Relaxed structures: GaBSi4P2

In GaBSi4P2, every P atom was replaced by As or Sb. Each began in the structure of GaBSi4P2, and the atoms and the lattice relaxed within its symmetry.

GaBSi4P2 (I-4), relaxed in r2SCAN (VASP):
{"group": "I-4", "cell": {"a": 5.186, "c": 10.385}, "sites": [["B", "2a", 0, 0, 0], ["Ga", "2c", 0, 0.5, 0.25], ["P", "2b", 0, 0, 0.5], ["P", "2d", 0, 0.5, 0.75], ["Si", "8g", 0.2224, 0.2295, 0.8846]]}

GaBSi4As2 (I-4), relaxed in PBEsol (VASP):
{"group": "I-4", "cell": {"a": 5.301, "c": 10.622}, "sites": [["As", "2b", 0, 0, 0.5], ["As", "2d", 0, 0.5, 0.75], ["B", "2a", 0, 0, 0], ["Ga", "2c", 0, 0.5, 0.25], ["Si", "8g", 0.213, 0.7794, 0.1151]]}

GaBSi4Sb2 (I-4), relaxed in PBEsol (VASP):
{"group": "I-4", "cell": {"a": 5.533, "c": 11.021}, "sites": [["B", "2a", 0, 0, 0], ["Ga", "2c", 0, 0.5, 0.25], ["Sb", "2b", 0, 0, 0.5], ["Sb", "2d", 0, 0.5, 0.75], ["Si", "8g", 0.1869, 0.7812, 0.1148]]}

GaBSi4As2 (I-4), held on the lattice of GaBSi4P2, relaxed in r2SCAN (VASP):
{"group": "I-4", "cell": {"a": 5.186, "c": 10.385}, "sites": [["As", "2b", 0, 0, 0.5], ["As", "2d", 0, 0.5, 0.75], ["B", "2a", 0, 0, 0], ["Ga", "2c", 0, 0.5, 0.25], ["Si", "8g", 0.2141, 0.7789, 0.1151]]}

GaBSi4As2 (I-4), held on the lattice of GaBSi4P2, relaxed in PBEsol (VASP):
{"group": "I-4", "cell": {"a": 5.177, "c": 10.365}, "sites": [["As", "2b", 0, 0, 0.5], ["As", "2d", 0, 0.5, 0.75], ["B", "2a", 0, 0, 0], ["Ga", "2c", 0, 0.5, 0.25], ["Si", "8g", 0.213, 0.7794, 0.1148]]}
